Relaxed structures from a DFT study of Mo on Si's site in HfSiO4 (I41/amd)

They can include metastable forms and reference structures, such as a clean host or a free molecule. Learned potentials proposed many of the starting structures, and made any amorphous part.

A periodic cell (Hf16MoO64Si15, charge +2), relaxed in r2SCAN:
96
Lattice="6.5812 -6.5812 5.9708 6.5812 6.5812 5.9708 -6.5812 -6.5812 5.9708" pbc="T T T"
O -1.211 -1.634 2.642
O 1.211 -1.631 2.642
Si 0 -1.638 3.729
Hf 3.42 1.644 3.765
O 3.3 -2.864 4.149
O 3.302 -0.422 4.151
O 0.001 -2.845 4.816
O 0 -0.374 4.768
Hf -0.001 -4.936 5.224
Si 3.293 -1.644 5.225
O -2.093 -4.936 5.633
O 2.093 -4.938 5.633
O -4.564 -4.937 5.685
O 4.563 -4.935 5.683
O 2.084 1.646 5.662
O 4.526 1.646 5.653
O 2.073 -1.637 6.301
O 4.515 -1.637 6.301
Si -3.298 -4.937 6.721
Si 3.298 -4.936 6.72
Hf 0 -1.666 6.714
Hf 6.583 -1.515 6.683
Si 3.301 1.645 6.735
Hf 6.583 4.806 6.683
O 6.576 -6.257 7.063
O 0 -6.15 7.117
O 0 -3.724 7.116
O 6.583 -3.611 7.074
O 6.581 0.454 7.133
O 6.582 2.837 7.135
O -3.299 -6.149 7.807
O 3.303 -6.148 7.807
O -3.302 -3.725 7.808
O 3.303 -3.727 7.809
O 3.307 0.429 7.809
O 3.307 2.86 7.809
Hf -3.289 -8.23 8.21
Hf 3.289 -8.23 8.213
Si 0 -4.937 8.185
Mo 6.581 -4.938 8.21
Hf 3.288 -1.644 8.211
Si 6.582 1.645 8.235
O -1.216 -8.212 8.611
O 1.216 -8.211 8.611
O -1.216 -1.665 8.611
O 1.216 -1.665 8.61
O 5.37 -1.656 8.613
O 7.793 -1.655 8.614
O -1.191 -4.937 9.287
O 1.192 -4.937 9.286
O 7.905 -4.945 9.349
O 5.368 1.644 9.303
O 7.794 1.644 9.305
O 5.26 -4.938 9.355
Si 0 -8.218 9.685
Hf 3.161 -4.937 9.741
Si 0.001 -1.659 9.683
Si 6.581 -1.653 9.7
Hf 3.311 1.645 9.707
Hf 9.851 1.646 9.702
O 3.282 -9.446 10.12
O 3.282 -7.002 10.121
O 3.282 -2.87 10.12
O 9.881 -2.869 10.12
O 3.282 -0.427 10.119
O 9.883 -0.428 10.12
O 6.583 -2.92 10.735
O -0.001 -9.435 10.758
O -0.001 -6.993 10.767
O 0 -2.882 10.767
O 0 -0.441 10.756
O 6.581 -0.449 10.789
Hf 0.001 -11.52 11.039
Si 3.289 -8.225 11.195
Hf 0.003 -4.938 11.197
Si 3.29 -1.647 11.195
Si 9.874 -1.648 11.196
Hf 6.579 -4.938 11.353
O 2.056 -4.936 11.625
O 4.498 -4.936 11.636
O 2.066 -8.218 12.27
O 4.51 -8.219 12.271
O 2.067 -1.654 12.27
O 4.509 -1.656 12.271
O 8.654 -1.655 12.272
O 11.096 -1.657 12.271
Si 3.279 -4.937 12.708
Hf 6.58 -1.627 12.687
O 6.583 -6.157 13.116
O 6.583 -3.717 13.115
O 3.273 -6.153 13.781
O 3.272 -3.72 13.781
Hf 3.293 -8.224 14.177
Si 6.581 -4.937 14.181
O 5.361 -4.937 15.247
O 7.802 -4.937 15.247

A periodic cell (Hf16MoO64Si15, atomic moments summing to 1.8 μB), relaxed in r2SCAN:
96
Lattice="6.5812 -6.5812 5.9708 6.5812 6.5812 5.9708 -6.5812 -6.5812 5.9708" pbc="T T T"
O -1.212 -1.611 2.647
O 1.213 -1.61 2.647
Si 0 -1.636 3.729
Hf 3.335 1.645 3.79
O 3.291 -2.859 4.148
O 3.31 -0.428 4.152
O 0 -2.864 4.797
O -0.002 -0.435 4.829
Hf 0.001 -4.937 5.226
Si 3.293 -1.644 5.224
O -4.504 -4.936 5.623
O 4.503 -4.937 5.623
O -2.074 -4.936 5.652
O 2.073 -4.937 5.653
O 2.091 1.645 5.739
O 4.528 1.645 5.661
O 2.078 -1.646 6.301
O 4.509 -1.628 6.298
Si -3.301 -4.937 6.721
Si 3.301 -4.937 6.722
Hf 0.001 -1.659 6.702
Hf 6.58 -1.601 6.661
Hf 6.581 4.893 6.66
Si 3.325 1.645 6.763
O 6.581 -6.241 6.895
O 6.581 -3.63 6.894
O 0 -6.148 7.115
O 0 -3.725 7.115
O 6.582 0.437 7.14
O 6.582 2.854 7.142
O -3.325 -6.15 7.802
O 3.326 -6.15 7.803
O -3.327 -3.725 7.804
O 3.326 -3.724 7.803
O 3.336 0.422 7.829
O 3.337 2.866 7.83
Hf -3.297 -8.22 8.211
Hf 3.298 -8.22 8.208
Si 0.001 -4.937 8.196
Mo 6.582 -4.934 8.21
Hf 3.298 -1.654 8.21
Si 6.581 1.645 8.224
O -1.221 -8.181 8.591
O 1.222 -8.18 8.592
O -1.221 -1.693 8.592
O 1.222 -1.692 8.592
O 5.368 -1.68 8.618
O 7.794 -1.681 8.616
O -1.208 -4.937 9.279
O 1.209 -4.937 9.28
O 5.37 1.644 9.306
O 7.793 1.644 9.305
O 5.276 -4.939 9.526
O 7.888 -4.943 9.526
Si 0 -8.193 9.658
Si 0 -1.68 9.658
Si 6.582 -1.657 9.699
Hf 3.303 1.644 9.718
Hf 9.86 1.644 9.722
Hf 3.247 -4.936 9.758
O 3.291 -9.439 10.118
O 3.274 -7.009 10.123
O 3.273 -2.864 10.122
O 9.889 -2.865 10.123
O 3.291 -0.434 10.12
O 9.872 -0.434 10.119
O 0 -9.427 10.682
O 0.001 -0.446 10.682
O 0 -6.989 10.76
O 0.001 -2.883 10.76
O 6.583 -2.86 10.796
O 6.581 -0.43 10.768
Hf -0.001 -11.518 11.104
Si 3.289 -8.225 11.196
Hf -0.001 -4.936 11.195
Si 3.289 -1.649 11.196
Si 9.874 -1.649 11.195
Hf 6.582 -4.937 11.287
O 2.053 -4.936 11.631
O 4.49 -4.937 11.709
O 2.072 -8.21 12.269
O 4.502 -8.229 12.273
O 2.073 -1.664 12.27
O 11.091 -1.664 12.268
O 4.504 -1.647 12.272
O 8.66 -1.646 12.272
Si 3.256 -4.937 12.733
Hf 6.583 -1.634 12.671
O 6.581 -6.165 13.123
O 6.582 -3.708 13.123
O 3.243 -6.158 13.799
O 3.244 -3.716 13.8
Hf 3.283 -8.236 14.183
Si 6.582 -4.937 14.181
O 5.353 -4.937 15.238
O 7.81 -4.936 15.239

A periodic cell (Hf16MoO64Si15, charge -2, atomic moments summing to 1.9 μB), relaxed in r2SCAN:
96
Lattice="6.5812 -6.5812 5.9708 6.5812 6.5812 5.9708 -6.5812 -6.5812 5.9708" pbc="T T T"
O -1.214 -1.623 2.618
O 1.213 -1.593 2.687
Si -0.036 -1.641 3.738
Hf 3.175 1.662 3.703
O 1.293 1.008 3.907
O 3.411 -0.442 4.119
O 3.281 -2.862 4.152
O 0 -2.909 4.772
O -0.242 -0.544 4.919
Hf 0.005 -4.958 5.216
Si 3.291 -1.624 5.207
O -2.067 -4.971 5.618
O -4.491 -4.874 5.634
O 4.467 -4.941 5.583
O 2.068 -4.945 5.665
O 4.533 1.675 5.678
O 2.066 1.883 5.841
O 2.05 -1.601 6.256
O 4.481 -1.618 6.308
Si -3.276 -4.905 6.71
Si 3.314 -4.922 6.722
Hf -0.034 -1.679 6.703
Hf 6.56 -1.681 6.653
Hf 6.574 4.947 6.655
O 6.578 -6.208 6.848
Si 3.338 1.709 6.767
O 6.463 -3.648 6.872
O -0.001 -6.158 7.11
O -0.011 -3.743 7.109
O 6.576 0.426 7.129
O 6.596 2.87 7.149
O -3.129 -3.675 7.747
O -3.327 -6.143 7.766
O 3.369 -6.135 7.8
O 3.32 -3.697 7.783
O 3.309 0.454 7.813
O 3.405 2.896 7.88
Hf -3.298 -8.213 8.219
Hf 3.306 -8.201 8.212
Si 0.005 -4.949 8.212
Hf 3.292 -1.629 8.191
Si 6.582 1.637 8.203
Mo 6.966 -4.972 8.287
O -1.218 -8.178 8.565
O 1.231 -8.172 8.589
O -1.222 -1.68 8.596
O 1.223 -1.709 8.578
O 5.345 -1.667 8.635
O 7.784 -1.684 8.595
O -1.207 -4.958 9.288
O 1.243 -4.938 9.26
O 5.374 1.62 9.294
O 7.792 1.627 9.297
O 5.392 -4.838 9.525
Si -0.004 -8.177 9.641
Hf 3.379 -4.915 9.732
Si 0.007 -1.681 9.652
Si 6.579 -1.687 9.687
Hf 9.857 1.646 9.714
Hf 3.3 1.664 9.712
O 3.308 -9.421 10.132
O 3.289 -6.997 10.116
O 3.27 -2.846 10.114
O 9.836 -2.849 10.085
O 3.262 -0.42 10.114
O 9.858 -0.431 10.114
O -0.016 -9.418 10.648
O 0.019 -0.439 10.655
O -0.004 -6.994 10.752
O 0.003 -2.873 10.759
O 6.638 -2.866 10.805
O 6.589 -0.451 10.758
Hf -0.029 -11.494 11.165
Si 3.281 -8.204 11.2
Hf -0.023 -4.942 11.176
Si 9.86 -1.652 11.181
Si 3.279 -1.636 11.19
Hf 6.554 -4.988 11.294
O 2.038 -4.922 11.617
O 4.457 -4.957 11.709
O 11.085 -1.67 12.239
O 2.054 -8.212 12.256
O 4.465 -8.22 12.306
O 2.076 -1.654 12.278
O 4.504 -1.638 12.251
O 8.669 -1.625 12.283
Si 3.22 -4.931 12.725
Hf 6.586 -1.652 12.665
O 6.593 -6.171 13.152
O 6.524 -3.696 13.154
O 3.224 -6.15 13.797
O 3.238 -3.707 13.794
Hf 3.275 -8.229 14.171
Si 6.579 -4.93 14.199
O 5.34 -4.95 15.242
O 7.815 -4.907 15.246

A periodic cell (Hf16MoO64Si15, charge -2, atomic moments summing to 3.4 μB), relaxed in r2SCAN:
96
Lattice="6.5812 -6.5812 5.9708 6.5812 6.5812 5.9708 -6.5812 -6.5812 5.9708" pbc="T T T"
O -1.216 -1.623 2.641
O 1.217 -1.573 2.669
Si -0.015 -1.634 3.73
O 1.416 1.289 3.786
Hf 3.369 1.641 3.84
O 3.269 -2.862 4.149
O 3.395 -0.444 4.162
O -0.012 -2.885 4.783
O -0.09 -0.491 4.88
Hf -0.058 -4.947 5.238
Si 3.288 -1.648 5.226
O -4.528 -4.924 5.545
O 4.42 -4.947 5.553
O -2.145 -4.936 5.675
O 2.025 -4.942 5.667
O 4.544 1.652 5.683
O 2.085 1.779 5.867
O 2.057 -1.63 6.28
O 4.482 -1.612 6.311
Hf 6.552 -1.667 6.64
Si 3.281 -4.933 6.711
Hf -0.018 -1.662 6.702
Hf 6.563 4.981 6.659
O 6.418 -6.203 6.846
Si -3.428 -4.939 6.766
O 6.349 -3.616 6.816
Si 3.352 1.678 6.804
O -0.013 -6.153 7.118
O -0.018 -3.732 7.12
O 6.581 0.437 7.141
O 6.587 2.874 7.153
O -3.214 -6.181 7.812
O 3.334 -6.149 7.785
O -3.229 -3.702 7.827
O 3.316 -3.707 7.773
O 3.345 0.43 7.838
O 3.414 2.889 7.876
Hf -3.29 -8.209 8.217
Hf 3.308 -8.205 8.214
Si 0.033 -4.943 8.209
Mo 7.068 -4.889 8.152
Hf 3.298 -1.648 8.207
Si 6.57 1.649 8.218
O -1.213 -8.179 8.571
O 1.231 -8.159 8.58
O -1.226 -1.692 8.597
O 1.22 -1.705 8.579
O 5.348 -1.653 8.631
O 7.782 -1.724 8.603
O -1.164 -4.944 9.307
O 1.257 -4.935 9.267
O 5.366 1.63 9.32
O 7.778 1.638 9.306
O 5.369 -4.913 9.482
Si 0.006 -8.17 9.638
Hf 3.416 -4.93 9.722
Si 0.005 -1.685 9.652
Si 6.571 -1.676 9.689
Hf 9.832 1.642 9.713
Hf 3.283 1.652 9.737
O 3.288 -9.423 10.124
O 3.288 -7.004 10.123
O 3.271 -2.859 10.117
O 9.87 -2.866 10.127
O 3.275 -0.437 10.116
O 9.84 -0.444 10.11
O 0.001 -9.416 10.627
O 0.011 -0.44 10.65
O 0.001 -6.985 10.753
O 0.006 -2.874 10.763
O 6.617 -2.865 10.793
O 6.578 -0.443 10.761
Hf -0.072 -11.5 11.137
Si 3.281 -8.216 11.199
Hf 6.577 -4.967 11.238
Hf 0.042 -4.93 11.198
Si 3.281 -1.648 11.193
Si 9.858 -1.65 11.196
O 2.064 -4.93 11.627
O 4.491 -4.947 11.709
O 2.062 -8.23 12.267
O 4.483 -8.225 12.288
O 4.505 -1.668 12.254
O 11.079 -1.672 12.254
O 2.072 -1.63 12.277
O 8.655 -1.64 12.278
Si 3.252 -4.935 12.726
Hf 6.579 -1.65 12.662
O 6.568 -6.173 13.126
O 6.532 -3.696 13.124
O 3.231 -6.159 13.791
O 3.239 -3.712 13.793
Hf 3.28 -8.24 14.182
Si 6.568 -4.931 14.171
O 5.328 -4.944 15.22
O 7.806 -4.917 15.206

A periodic cell (Hf16MoO64Si15, charge -4, atomic moments summing to 1.8 μB), relaxed in r2SCAN:
96
Lattice="6.5812 -6.5812 5.9708 6.5812 6.5812 5.9708 -6.5812 -6.5812 5.9708" pbc="T T T"
O -1.217 -1.626 2.641
O 1.215 -1.667 2.698
Si -0.03 -1.678 3.758
O 1.256 0.771 3.795
Hf 3.066 1.662 3.757
O 3.426 -0.462 4.129
O 3.294 -2.878 4.156
O 0.011 -2.963 4.768
O -0.302 -0.602 4.951
Hf 0.02 -5.108 5.187
Si 3.291 -1.64 5.209
O -4.47 -4.943 5.574
O 2.074 -4.946 5.646
O 4.482 -4.927 5.616
O -2.06 -4.953 5.658
O 4.52 1.698 5.674
O 2.068 1.841 5.763
O 2.052 -1.621 6.255
O 4.482 -1.621 6.303
Hf 6.569 -1.58 6.643
Si -3.308 -4.945 6.701
Si 3.3 -4.925 6.719
Hf -0.026 -1.706 6.713
Si 3.322 1.702 6.746
Hf 6.584 5.088 6.717
O 6.539 -3.545 6.836
O 6.656 -6.128 6.986
O 0.002 -6.155 7.116
O 0.012 -3.743 7.115
O 6.537 0.496 7.078
O 6.577 2.913 7.159
O -3.502 -3.703 7.733
O -3.337 -6.141 7.787
O 3.307 -6.144 7.785
O 3.309 -3.704 7.786
O 3.296 0.449 7.79
O 3.368 2.884 7.86
Hf -3.302 -8.189 8.225
Hf 3.303 -8.204 8.198
Si -0.006 -4.939 8.214
Hf 3.353 -1.637 8.206
Si 6.581 1.67 8.191
Mo 7.18 -4.434 8.482
O 7.834 -1.412 8.529
O -1.218 -8.175 8.57
O 1.254 -8.15 8.607
O -1.206 -1.668 8.596
O 1.249 -1.688 8.614
O 5.368 -1.656 8.605
O -1.239 -4.905 9.26
O 1.23 -4.935 9.272
O 5.377 1.589 9.292
O 7.81 1.615 9.262
O 5.379 -4.945 9.409
Si 0.002 -8.177 9.634
Si 6.68 -2.142 9.576
Hf 3.417 -4.932 9.714
Si 0.014 -1.661 9.669
Hf 3.293 1.647 9.702
Hf 9.883 1.652 9.704
O 3.309 -9.44 10.121
O 3.33 -7.012 10.107
O 3.313 -2.855 10.138
O 9.924 -2.797 10.073
O 3.287 -0.428 10.105
O 9.889 -0.39 10.132
O -0.008 -9.429 10.616
O -0.029 -6.972 10.731
O -0.005 -0.424 10.697
O -0.001 -2.852 10.764
O 6.672 -0.575 10.754
O 6.24 -2.879 11.028
Hf -0.009 -11.504 11.248
Si 3.295 -8.22 11.187
Hf 6.555 -5.006 11.194
Hf -0.035 -4.887 11.165
Si 3.281 -1.63 11.2
Si 9.886 -1.626 11.183
O 2.036 -4.918 11.631
O 4.464 -4.984 11.669
O 2.047 -8.146 12.198
O 4.444 -8.316 12.33
O 8.68 -1.688 12.267
O 2.052 -1.646 12.26
O 11.092 -1.612 12.268
O 4.44 -1.541 12.322
Hf 6.552 -1.659 12.636
Si 3.242 -4.921 12.705
O 6.609 -6.193 13.146
O 6.579 -3.707 13.208
O 3.287 -6.133 13.783
O 3.275 -3.697 13.774
Hf 3.25 -8.198 14.173
Si 6.592 -4.96 14.205
O 5.352 -4.975 15.257
O 7.829 -4.96 15.252

A periodic cell (Hf16MoO64Si15, charge -3, atomic moments summing to 0.9 μB), relaxed in r2SCAN:
96
Lattice="6.5812 -6.5812 5.9708 6.5812 6.5812 5.9708 -6.5812 -6.5812 5.9708" pbc="T T T"
O -1.229 -1.608 2.66
O 1.219 -1.617 2.656
O 1.531 1.055 3.324
Si -0.003 -1.619 3.735
Hf 3.342 1.641 3.78
O 3.287 -2.858 4.147
O 3.424 -0.438 4.159
O 0.005 -2.849 4.789
O -0.03 -0.442 4.866
Hf 0 -5.02 5.247
Si 3.309 -1.646 5.218
O -4.482 -4.982 5.632
O -2.073 -4.863 5.632
O 4.481 -4.917 5.621
O 2.077 -4.895 5.656
O 2.055 1.709 5.661
O 4.498 1.661 5.679
O 2.094 -1.635 6.291
O 4.513 -1.638 6.295
Hf 6.585 -1.599 6.632
Si -3.27 -4.943 6.716
Si 3.293 -4.933 6.728
Hf 0.008 -1.636 6.687
Si 3.258 1.665 6.736
Hf 6.575 5.029 6.686
O 6.497 -6.185 6.924
O 6.617 -3.62 6.854
O 0.006 -3.672 7.149
O 6.564 0.454 7.125
O -0.003 -6.089 7.239
O 6.57 2.874 7.151
O -3.12 -6.172 7.748
O 3.239 -6.165 7.774
O -3.362 -3.731 7.799
O 3.33 -3.726 7.813
O 3.279 0.429 7.791
O 3.293 2.869 7.821
Hf -3.285 -8.195 8.205
Hf 3.286 -8.211 8.199
Si 0.01 -4.852 8.249
Hf 3.348 -1.651 8.21
Si 6.572 1.651 8.226
Mo 6.716 -4.709 8.442
O -1.226 -8.171 8.592
O 1.24 -8.151 8.605
O -1.226 -1.698 8.607
O 1.248 -1.704 8.607
O 5.384 -1.741 8.579
O 7.825 -1.616 8.607
O 1.216 -4.861 9.327
O -1.197 -4.846 9.329
O 5.343 1.646 9.278
O 7.798 1.65 9.287
O 5.187 -5.193 9.448
Si 6.649 -2.538 9.35
Si 0.001 -8.167 9.639
Si 0.012 -1.672 9.655
Hf 3.295 1.649 9.714
Hf 9.854 1.654 9.731
Hf 3.263 -4.944 9.764
O 3.283 -9.443 10.117
O 3.243 -7.015 10.128
O 3.304 -2.861 10.134
O 9.851 -2.853 10.108
O 3.315 -0.43 10.105
O 9.889 -0.42 10.129
O -0.005 -9.396 10.665
O -0.007 -6.955 10.744
O 0.01 -0.427 10.66
O 0.002 -2.851 10.781
O 6.587 -0.344 10.934
O 6.456 -2.761 10.956
Hf -0.007 -11.525 11.188
Si 3.291 -8.229 11.189
Hf -0.013 -4.887 11.236
Hf 6.495 -4.87 11.182
Si 3.296 -1.634 11.195
Si 9.861 -1.642 11.192
O 2.039 -4.936 11.66
O 4.46 -4.924 11.713
O 2.075 -8.195 12.252
O 4.492 -8.23 12.278
O 4.466 -1.652 12.305
O 8.67 -1.665 12.282
O 11.083 -1.669 12.258
O 2.063 -1.622 12.253
Hf 6.567 -1.522 12.609
Si 3.242 -4.922 12.75
O 6.571 -3.706 13.131
O 6.592 -6.193 13.179
O 3.256 -6.15 13.803
O 3.238 -3.7 13.805
Hf 3.261 -8.224 14.178
Si 6.577 -4.923 14.186
O 5.34 -4.926 15.251
O 7.809 -4.918 15.256

A periodic cell (Hf16MoO64Si15, charge -3, atomic moments summing to 2.6 μB), relaxed in r2SCAN:
96
Lattice="6.5812 -6.5812 5.9708 6.5812 6.5812 5.9708 -6.5812 -6.5812 5.9708" pbc="T T T"
O -1.217 -1.602 2.662
O 1.224 -1.602 2.67
Si 0 -1.648 3.742
Hf 3.259 1.626 3.812
O 3.291 -2.866 4.151
O 3.343 -0.439 4.155
O 0.001 -2.891 4.786
O -0.017 -0.51 4.906
Si 3.291 -1.65 5.218
Hf -0.002 -5.053 5.256
O 4.477 -4.96 5.588
O -4.496 -4.926 5.605
O -2.091 -4.919 5.675
O 2.08 -4.921 5.676
O 4.524 1.655 5.675
O 2.096 1.683 5.79
O 2.088 -1.654 6.302
O 4.509 -1.603 6.272
Hf 6.578 -1.572 6.588
Si -3.327 -4.935 6.732
Si 3.321 -4.936 6.728
O 6.473 -3.563 6.667
Hf -0.001 -1.685 6.699
Hf 6.582 5.026 6.681
Si 3.339 1.662 6.786
O 6.593 -6.196 6.875
O 0 -3.703 7.147
O 6.574 0.475 7.107
O -0.005 -6.111 7.211
O 6.584 2.881 7.166
O -3.312 -6.152 7.8
O 3.316 -6.149 7.802
O -3.39 -3.724 7.815
O 3.377 -3.721 7.806
O 3.337 0.43 7.833
O 3.364 2.878 7.851
Hf -3.292 -8.209 8.206
Hf 3.299 -8.207 8.201
Hf 3.338 -1.642 8.208
Si 6.579 1.651 8.231
Si 0.001 -4.886 8.25
Mo 6.605 -4.606 8.262
O -1.24 -8.122 8.571
O 1.251 -8.103 8.563
O -1.231 -1.71 8.597
O 1.234 -1.708 8.597
O 5.346 -1.579 8.593
O 7.822 -1.556 8.591
O -1.223 -4.881 9.312
O 1.226 -4.883 9.312
Si 6.593 -2.421 9.327
O 5.36 1.63 9.304
O 7.801 1.628 9.3
Si 0.009 -8.142 9.591
O 5.287 -5.195 9.592
O 7.892 -5.246 9.613
Si 0.002 -1.688 9.648
Hf 3.307 1.644 9.731
Hf 9.851 1.639 9.731
Hf 3.328 -4.951 9.772
O 3.294 -9.442 10.118
O 3.254 -7.017 10.131
O 3.325 -2.862 10.121
O 9.838 -2.864 10.122
O 3.268 -0.429 10.127
O 9.895 -0.434 10.119
O 0.034 -9.413 10.534
O -0.003 -0.442 10.644
O 0.001 -6.956 10.727
O 0.003 -2.863 10.773
O 6.58 -2.851 10.918
O 6.582 -0.388 10.912
Hf -0.011 -11.526 11.122
Si 3.289 -8.233 11.19
Hf 0.001 -4.887 11.214
Si 3.291 -1.647 11.194
Si 9.875 -1.647 11.191
Hf 6.587 -4.988 11.27
O 2.06 -4.929 11.644
O 4.488 -4.909 11.749
O 2.065 -8.205 12.242
O 4.485 -8.244 12.282
O 2.068 -1.666 12.259
O 11.099 -1.664 12.256
O 4.473 -1.647 12.291
O 8.693 -1.647 12.288
Hf 6.584 -1.558 12.583
Si 3.249 -4.921 12.75
O 6.582 -6.176 13.141
O 6.584 -3.694 13.15
O 3.249 -6.153 13.799
O 3.226 -3.706 13.817
Hf 3.248 -8.223 14.182
Si 6.584 -4.924 14.181
O 5.341 -4.952 15.227
O 7.824 -4.958 15.229

A periodic cell (Hf16MoO64Si15, charge -1, atomic moments summing to 2.7 μB), relaxed in r2SCAN:
96
Lattice="6.5812 -6.5812 5.9708 6.5812 6.5812 5.9708 -6.5812 -6.5812 5.9708" pbc="T T T"
O -1.211 -1.59 2.642
O 1.213 -1.592 2.645
Si 0 -1.621 3.725
Hf 3.289 1.645 3.808
O 3.287 -2.854 4.147
O 3.308 -0.427 4.156
O -0.001 -2.866 4.783
O -0.001 -0.456 4.86
Hf 0 -4.937 5.225
Si 3.294 -1.643 5.225
O -4.481 -4.935 5.59
O 4.481 -4.938 5.591
O -2.072 -4.936 5.666
O 2.071 -4.938 5.667
O 4.534 1.644 5.663
O 2.1 1.646 5.801
O 2.083 -1.65 6.302
O 4.51 -1.629 6.294
Hf 6.581 -1.648 6.643
Hf 6.58 4.938 6.643
Si -3.316 -4.937 6.725
Si 3.316 -4.937 6.725
Hf 0 -1.662 6.695
O 6.584 -6.22 6.786
O 6.578 -3.653 6.786
Si 3.351 1.645 6.784
O -0.001 -6.145 7.109
O 0.001 -3.729 7.109
O 6.582 0.429 7.145
O 6.581 2.861 7.146
O -3.345 -6.15 7.805
O 3.346 -6.148 7.808
O -3.347 -3.726 7.808
O 3.344 -3.724 7.805
O 3.368 0.418 7.843
O 3.37 2.871 7.843
Hf -3.303 -8.215 8.211
Hf 3.304 -8.214 8.209
Si 0 -4.937 8.201
Mo 6.581 -4.936 8.21
Hf 3.304 -1.659 8.21
Si 6.581 1.645 8.22
O -1.226 -8.15 8.577
O 1.227 -8.147 8.578
O -1.226 -1.726 8.578
O 1.227 -1.724 8.578
O 5.368 -1.7 8.616
O 7.793 -1.702 8.612
O -1.216 -4.936 9.275
O 1.216 -4.937 9.275
O 5.374 1.643 9.312
O 7.789 1.646 9.312
Si 0 -8.167 9.637
O 5.298 -4.936 9.635
O 7.865 -4.941 9.634
Si 0 -1.707 9.637
Si 6.582 -1.672 9.695
Hf 3.307 1.645 9.725
Hf 9.856 1.644 9.728
Hf 3.293 -4.937 9.777
O 3.296 -9.433 10.116
O 3.275 -7.008 10.128
O 3.274 -2.864 10.126
O 9.888 -2.866 10.127
O 3.295 -0.439 10.118
O 9.867 -0.44 10.116
O 0.001 -9.418 10.62
O 0 -0.456 10.62
O -0.001 -6.984 10.758
O 0.001 -2.889 10.757
O 6.583 -2.837 10.829
O 6.583 -0.427 10.754
Hf -0.001 -11.518 11.094
Si 3.288 -8.225 11.196
Hf -0.001 -4.936 11.195
Si 3.288 -1.649 11.196
Si 9.875 -1.649 11.195
Hf 6.582 -4.937 11.297
O 2.048 -4.936 11.633
O 4.481 -4.937 11.772
O 2.072 -8.212 12.264
O 4.497 -8.233 12.275
O 2.072 -1.664 12.265
O 11.091 -1.662 12.264
O 4.499 -1.643 12.274
O 8.666 -1.641 12.275
Hf 6.583 -1.63 12.665
Si 3.23 -4.937 12.754
O 6.581 -6.177 13.141
O 6.582 -3.696 13.141
O 3.21 -6.164 13.813
O 3.212 -3.711 13.815
Hf 3.278 -8.241 14.183
Si 6.582 -4.937 14.181
O 5.34 -4.937 15.221
O 7.822 -4.937 15.221

A periodic cell (Hf16MoO64Si15, charge +1, atomic moments summing to 0.9 μB), relaxed in r2SCAN:
96
Lattice="6.5812 -6.5812 5.9708 6.5812 6.5812 5.9708 -6.5812 -6.5812 5.9708" pbc="T T T"
O 1.202 -1.609 2.632
O -1.219 -1.635 2.655
Si 0.001 -1.638 3.731
Hf 3.375 1.648 3.774
O 3.285 -2.852 4.14
O 3.294 -0.418 4.156
O 0.005 -2.857 4.806
O 0.038 -0.412 4.807
Hf -0.001 -4.936 5.224
Si 3.294 -1.643 5.225
O -4.525 -4.975 5.643
O -2.08 -4.942 5.645
O 2.08 -4.933 5.643
O 4.525 -4.899 5.641
O 2.087 1.636 5.696
O 4.526 1.646 5.655
O 2.085 -1.653 6.311
O 4.519 -1.643 6.295
Si -3.299 -4.938 6.72
Si 3.299 -4.936 6.719
Hf 0.007 -1.659 6.707
Hf 6.587 -1.561 6.674
Si 3.312 1.64 6.748
Hf 6.578 4.851 6.675
O 6.441 -6.245 6.975
O 6.722 -3.629 6.974
O 0 -6.15 7.117
O 0.002 -3.723 7.118
O 6.582 0.443 7.138
O 6.58 2.846 7.137
O 3.302 -6.155 7.794
O -3.329 -6.139 7.818
O -3.302 -3.718 7.795
O 3.327 -3.736 7.818
O 3.325 0.42 7.816
O 3.315 2.858 7.82
Hf -3.298 -8.221 8.21
Hf 3.288 -8.23 8.212
Si 0 -4.937 8.191
Mo 6.582 -4.936 8.209
Hf 3.297 -1.653 8.211
Si 6.582 1.645 8.229
O -1.224 -8.192 8.605
O 1.214 -8.203 8.601
O -1.214 -1.67 8.601
O 1.224 -1.68 8.605
O 5.379 -1.684 8.602
O 7.8 -1.658 8.627
O -1.201 -4.936 9.283
O 1.201 -4.939 9.283
O 5.368 1.643 9.303
O 7.795 1.646 9.303
O 5.274 -5.078 9.444
O 7.889 -4.795 9.447
Si -0.004 -8.206 9.672
Hf 3.206 -4.941 9.749
Si 0.004 -1.667 9.673
Si 6.58 -1.655 9.701
Hf 3.304 1.637 9.715
Hf 9.858 1.653 9.71
O 3.28 -9.45 10.126
O 3.268 -7.01 10.118
O 3.288 -2.874 10.126
O 9.896 -2.862 10.117
O 3.298 -0.44 10.11
O 9.883 -0.424 10.126
O -0.009 -9.432 10.724
O 0.007 -0.443 10.725
O 0.001 -6.992 10.765
O -0.002 -2.881 10.764
O 6.543 -2.881 10.778
O 6.577 -0.436 10.777
Hf 0.001 -11.518 11.08
Si 3.29 -8.226 11.195
Hf 0.002 -4.937 11.197
Si 3.288 -1.649 11.195
Si 9.873 -1.647 11.196
Hf 6.581 -4.937 11.314
O 2.056 -4.938 11.627
O 4.495 -4.928 11.667
O 2.074 -8.204 12.273
O 4.514 -8.217 12.264
O 8.65 -1.657 12.265
O 11.088 -1.67 12.274
O 2.063 -1.649 12.265
O 4.496 -1.64 12.281
Si 3.27 -4.933 12.719
Hf 6.573 -1.633 12.678
O 6.583 -6.159 13.117
O 6.581 -3.714 13.117
O 3.267 -6.151 13.79
O 3.257 -3.712 13.786
Hf 3.293 -8.224 14.178
Si 6.581 -4.937 14.181
O 5.36 -4.936 15.246
O 7.803 -4.938 15.246
